Tetragonal Na3LiO2 from first principles

This crystal was modelled from Na3LiSe2 (P-4m2) by replacing Se by O.

How was it computed?
We optimised the atoms and lattice with plane-wave HSE06 in VASP, keeping the symmetry. For comparison we relaxed it with r2SCAN (VASP) and the machine-learned potential SevenNet-l3i5+D3(BJ).

Computing times, on virtual CPUs of a shared Intel Xeon server
Method | k-points | One run
HSE06 (VASP) | 4×4×3 | not given
r2SCAN (VASP) | 7×7×5 | not given
rSCAN (GPAW) | 7×7×5 | 2.2 min on 2 CPUs
DD-PBE0 (VASP) | 4×4×3 | not given
SevenNet-l3i5+D3(BJ) | n/a | under 1 s on 1 CPU
One run is the wall time to compute the 6-atom cell from scratch, at fixed geometry with those k-points, plus any analysis of its bands, orbitals and charges, which differs between methods. One run of DD-PBE0 (VASP) leaves out the run for its permittivity. Semilocal runs correct the energies, forces and stresses of HSE06 (VASP) for a coarse k-mesh, and a single run's time leaves them out.

A machine-learned potential finds that this structure, once disturbed, distorts and gains at least 36 meV per atom. The HSE06 k-mesh is coarse, which can put its gap about 0.05 eV off.

Where are the atoms?
The crystal is tetragonal (P-4m2). Its primitive cell in JSON:
{"lattice_angstrom": [[3.7725, 0.0, 0.0], [0.0, 3.7725, 0.0], [0.0, 0.0, 5.3314]], "species": ["Li", "Na", "Na", "Na", "O", "O"], "fractional": [[0.0, 0.0, 0.5], [0.0, 0.0, 0.0], [0.5, 0.5, 0.0], [0.5, 0.5, 0.5], [0.0, 0.5, 0.2648], [0.5, 0.0, 0.7352]]}

What does the calculation predict?
Property | Method and value
Band gap (eV) | HSE06 gives 3.96, r2SCAN gives 3.18
Formation energy (eV/atom) | HSE06 gives −1.315, r2SCAN gives −1.483, SevenNet-l3i5+D3(BJ) gives −1.420
Volume per atom (Å³) | HSE06 gives 12.65, r2SCAN gives 12.48, SevenNet-l3i5+D3(BJ) gives 12.43
Harmonic-mean electron mass (m_e) | r2SCAN gives 0.419

In HSE06 the gap is direct; the valence edge is mainly O p; the conduction edge is mainly Na s and O s. The hybrid DD-PBE0 in the program VASP disagrees on the band gap, giving 5.27 eV.

What is known of its stability?
At 0 K, PBEsol in the program VASP finds it unstable, with imaginary vibration at the zone centre (down to 62i cm⁻¹).